Relaxed structures: NbTe2

Sheets with different numbers of (0001) layers were taken from layered NbTe2, stacked as in the bulk. Each sheet stands free in vacuum, and its atoms and in-plane lattice relaxed.

A sheet of NbTe2 (P-6m2), 1 layer, relaxed in r2SCAN+D3(BJ):
3
Lattice="3.6913 0 0 -1.8456 3.1967 0 0 0 16.6832" pbc="T T F"
Te 1.846 1.066 6.519
Nb 0 0 8.342
Te 1.846 1.066 10.165

A sheet of NbTe2 (P-6m2), 1 layer, relaxed in rVV10:
3
Lattice="3.7292 0 0 -1.8646 3.2296 0 0 0 16.6832" pbc="T T F"
Te 1.865 1.077 6.484
Nb 0 0 8.342
Te 1.865 1.077 10.199

A sheet of NbTe2 (P-6m2), 2 layers, relaxed in r2SCAN+D3(BJ):
6
Lattice="3.6876 0 0 -1.8438 3.1936 0 0 0 23.5105" pbc="T T F"
Te 1.844 1.065 6.525
Nb 0 0 8.363
Te 1.844 1.065 10.164
Te 0 2.129 13.342
Nb 0 0 15.143
Te 0 2.129 16.981

A sheet of NbTe2 (P-6m2), 2 layers, relaxed in rVV10:
6
Lattice="3.7316 0 0 -1.8658 3.2316 0 0 0 23.5105" pbc="T T F"
Te 1.866 1.077 6.449
Nb 0 0 8.323
Te 1.866 1.077 10.158
Te 0 2.154 13.349
Nb 0 0 15.183
Te 0 2.154 17.057

A sheet of NbTe2 (P-6m2), 3 layers, relaxed in r2SCAN+D3(BJ):
9
Lattice="3.6854 0 0 -1.8427 3.1916 0 0 0 30.4368" pbc="T T F"
Te 1.843 1.064 6.547
Nb 0 0 8.39
Te 1.843 1.064 10.19
Te 0 2.128 13.351
Nb 0 0 15.154
Te 0 2.128 16.978
Te 0 0 20.241
Nb 1.843 1.064 22.05
Te 0 0 23.889

A sheet of NbTe2 (P-6m2), 3 layers, relaxed in rVV10:
9
Lattice="3.7313 0 0 -1.8656 3.2314 0 0 0 30.4368" pbc="T T F"
Te 1.866 1.077 6.43
Nb 0 0 8.308
Te 1.866 1.077 10.141
Te 0 2.154 13.32
Nb 0 0 15.157
Te 0 2.154 17.017
Te 0 0 20.287
Nb 1.866 1.077 22.129
Te 0 0 24.003
